Ta3TiC2N2 (P-6m2)

This crystal was built from Ta3NbC2N2 (P-6m2; itself made from TaN by substitution) by replacing Nb by Ti.

Method
We optimised the atoms and lattice with plane-wave r2SCAN in our DFT code, keeping the symmetry. We then ran the hybrid HSE06 (our DFT code) on the result. For comparison we relaxed it with PBEsol (our DFT code).

Computing times, on virtual CPUs of a shared AMD EPYC server
Method | k-points | One run
r2SCAN (our DFT code) | 14×14×3 | 1.8 min on 1 CPU
PBEsol (our DFT code) | 14×14×3 | 51 s on 1 CPU
MN15-L (VASP) | 14×14×3 | not given
LAK (VASP) | 14×14×3 | not given
HSE06 (our DFT code) | 11×11×3 | 70 s on 6 CPUs
One run is the wall time to compute the 8-atom cell from scratch, at fixed geometry with those k-points, plus any analysis of its bands, orbitals and charges, which differs between methods.

The formation energy's elemental references include diamond-cubic C. HSE06 tends to make a metal's bands too wide and its moments too large, so a GGA is often nearer to measurement. The density of states is a broadened average over interpolated bands, and can be 20% or more from the value at the Fermi level itself. The spins were started parallel, and another order may lie lower.

Structure
The crystal is hexagonal (P-6m2). Its primitive cell in extended XYZ format, in Å:
8
Lattice="2.9885 0 0 -1.4943 2.5881 0 0 0 11.317" pbc="T T T"
C 1.494 0.863 9.909
C 1.494 0.863 1.408
N 1.494 0.863 7.052
N 1.494 0.863 4.265
Ti 0 0 0
Ta 0 0 8.553
Ta 0 0 2.764
Ta 0 0 5.658

Properties
Property | r2SCAN | HSE06 | PBEsol
Formation energy (eV/atom) | −0.832 | n/a | −0.799
Spin moment per atom (μB) | 0.10 | 0.07 | 0.03
Volume per atom (Å³) | 10.94 | n/a | 10.77
Bulk modulus (GPa) | n/a | n/a | 306
Density of states at E_F (states/eV per atom) | 0.51 | 0.29 | 0.61
Shear modulus (GPa) | n/a | n/a | 138

It has no band gap in r2SCAN, and the states at the Fermi level are mainly Ta d and Ti d. It has none in HSE06 either. MN15-L in the program VASP disagrees on the spin moment per atom, giving 0.30 μB.

Stability
At 0 K, PBEsol finds no imaginary vibration at the zone centre.